Relaxed structures: Ga2AlNAs2

Films of Ga2AlNAs2 with (100) faces were cut to different thicknesses. Each has the bulk's composition, and bare surfaces. Indices refer to the conventional cell of the ordered crystal (I-4m2). The in-plane lattice was held at the bulk's, and all atoms relaxed.

The (100) surface of Ga2AlNAs2 (I-4m2), 3.8 Å film, relaxed in PBE (Quantum ESPRESSO):
12
Lattice="3.7868 0 0 0 15.9638 0 0 0 14.8949" pbc="T T F"
As 0 14.987 5.63
As 0 8.559 5.697
Ga 0 10.938 6.126
Ga 1.893 13.578 6.063
N 1.893 11.717 6.198
Al 1.893 8.069 7.098
Al 0 0.087 7.797
N 0 3.735 8.697
Ga 1.893 2.956 8.769
Ga 0 5.596 8.832
As 1.893 0.577 9.198
As 1.893 7.005 9.265

The (100) surface of Ga2AlNAs2 (I-4m2), 5.7 Å film, relaxed in PBE (Quantum ESPRESSO):
18
Lattice="3.7868 0 0 0 15.9638 0 0 0 16.7899" pbc="T T F"
As 0 9.676 6.092
As 0 14.345 6.147
N 0 3.891 6.731
Ga 1.893 3.135 6.8
Al 1.893 8.366 6.754
Ga 1.893 13.076 6.921
As 1.893 1.151 8.395
Ga 0 4.949 8.395
As 1.893 6.531 8.395
Ga 0 10.734 8.395
N 1.893 11.785 8.395
Al 0 15.518 8.395
Ga 1.893 13.076 9.868
Ga 1.893 3.135 9.99
Al 1.893 8.366 10.036
N 0 3.891 10.059
As 0 14.345 10.643
As 0 9.676 10.698

The (100) surface of Ga2AlNAs2 (I-4m2), 7.6 Å film, relaxed in PBE (Quantum ESPRESSO):
24
Lattice="3.7868 0 0 0 15.9638 0 0 0 18.6848" pbc="T T F"
As 0 14.071 6.153
As 0 9.806 6.317
Ga 1.893 3.29 6.624
N 0 3.982 6.628
Al 1.893 8.494 6.979
Ga 1.893 13.028 7.242
As 1.893 1.264 8.04
Al 0 15.685 8.023
Ga 0 5 8.273
As 1.893 6.552 8.428
Ga 0 10.772 8.632
N 1.893 11.82 8.755
N 0 3.838 9.929
Ga 1.893 2.791 10.053
As 0 14.534 10.257
Ga 1.893 12.982 10.411
As 0 9.245 10.644
Al 1.893 7.703 10.661
Ga 0 5.046 11.443
Al 0 0.512 11.705
Ga 0 11.272 12.061
N 1.893 11.964 12.056
As 1.893 1.824 12.368
As 1.893 6.089 12.531
